BaMgAs2 (P-6m2)

This crystal was modelled from BaCaAs2 (P-6m2) by replacing Ca by Mg.

Method
VASP relaxed the cell in r2SCAN, with PBE PAW potentials (Mg, As, Ba_sv_GW), a 520 eV cutoff, Gaussian smearing of 0.1 eV. A copy was also relaxed with PBEsol (VASP), the machine-learned potential SevenNet-0 and OFR2 (VASP).

Computing times, on virtual CPUs of a shared AMD EPYC server
Method | k-points | One run
r2SCAN (VASP) | 9×9×6 | not given
r2SCAN (GPAW) | 9×9×6 | 98 s on 4 CPUs
PBEsol (VASP) | 9×9×6 | not given
LAK (VASP) | 9×9×6 | not given
OFR2 (VASP) | 9×9×6 | not given
HSE06 (VASP) | 8×8×6 | not given
SevenNet-0 | n/a | under 1 s on 1 CPU
One run is the wall time to compute the 4-atom cell from scratch, at fixed geometry with those k-points, plus any analysis of its bands, orbitals and charges, which differs between methods. HSE06 (VASP) takes its exact exchange from every second k-point along each axis.

A machine-learned potential finds that this structure, once disturbed, distorts and gains at least 60 meV per atom. OFR2 is an orbital-free form of r2SCAN, made for metals, which takes the density's Laplacian in place of the kinetic energy density.

Properties
Property | r2SCAN | PBEsol | SevenNet-0 | OFR2
Formation energy (eV/atom) | −0.885 | −0.712 | −0.834 | −0.799
Volume per atom (Å³) | 28.18 | 27.40 | 28.35 | 27.32
Bulk modulus (GPa) | n/a | n/a | 39 | n/a
Highest TO phonon at Γ (cm⁻¹) | n/a | 238 | 209 | n/a

It has no band gap in r2SCAN. It has none in HSE06 either.

Stability
At 0 K, PBEsol finds it unstable, with imaginary vibration at the zone centre (down to 37i cm⁻¹).

Structure
The crystal is hexagonal (P-6m2). Its primitive cell in JSON:
{"lattice_angstrom": [[4.481, 0.0, 0.0], [-2.2405, 3.8806, 0.0], [0.0, 0.0, 6.4819]], "species": ["Mg", "As", "As", "Ba"], "fractional": [[0.3333, 0.6667, 0.5], [0.6667, 0.3333, 0.3062], [0.6667, 0.3333, 0.6938], [0.0, 0.0, 0.0]]}

Ba has 6 As at 3.26 Å; Mg has 6 As at 2.88 Å.